Computed properties of Ta3C4 (Immm)

Ta3C4 was built from Ta3B4 (Immm) by replacing B by C.

Method
r2SCAN: meta-GGA DFT (VASP), gave the structure
PBEsol: plane-wave DFT (VASP), relaxed for itself
RPA@r2SCAN: random-phase approximation (VASP), at the r2SCAN geometry

Computing times, on virtual CPUs of a shared Intel Xeon server
Method | k-points | One run
r2SCAN (VASP) | 11×11×11 | not given
r2SCAN (GPAW) | 11×11×11 | 6.8 min on 8 CPUs
PBEsol (VASP) | 11×11×11 | not given
r2SCAN+rVV10 (VASP) | 11×11×11 | not given
RPA@r2SCAN (VASP) | n/a | not given
One run is the wall time to compute the 7-atom cell from scratch, at fixed geometry with those k-points, plus any analysis of its bands, orbitals and charges, which differs between methods. The RPA's time for a cell covers about twenty starts of its program, on the primitive cell and several k-meshes, which count as one run.

The cell's proportions changed by 35% as it relaxed. A machine-learned potential finds that this structure, once disturbed, distorts and gains at least 242 meV per atom. The formation energy's elemental references include diamond-cubic C. The RPA's numerical error is about 5 meV per atom in a crystal with a clear gap and 15 in one without, or at times three times that, so it doesn't resolve smaller differences. The density of states is a broadened average over interpolated bands, and can be 20% or more from the value at the Fermi level itself. A review of the runs doubts the density of states, formation energy and volume per atom, as the cell's symmetry or starting geometry may have kept it from a lower structure.

Properties
Property | Method and value
Formation energy (eV/atom) | r2SCAN gives 0.290, PBEsol gives 0.274, RPA@r2SCAN gives 0.270
Volume per atom (Å³) | r2SCAN gives 10.43, PBEsol gives 10.20
Density of states at E_F (states/eV per atom) | r2SCAN gives 0.37, PBEsol gives 0.38

It has no band gap in r2SCAN, and the states at the Fermi level are mainly Ta d. The machine-learned potential SevenNet-0 has no result, as it relaxes the crystal to another structure.

Stability
In r2SCAN it is unstable against its elements.

Structure
The crystal is orthorhombic (Immm). Its primitive cell in fractional coordinates:
a, b, c = 3.834, 2.943, 6.906 Å; α, β, γ = 102.3°, 106.12°, 90°
C 0.5526 0.5526 0.1052
C 0.4474 0.4474 0.8948
C 0.1532 0.6532 0.3064
C 0.8468 0.3468 0.6936
Ta 0 0 0
Ta 0.3232 0.8232 0.6463
Ta 0.6768 0.1768 0.3537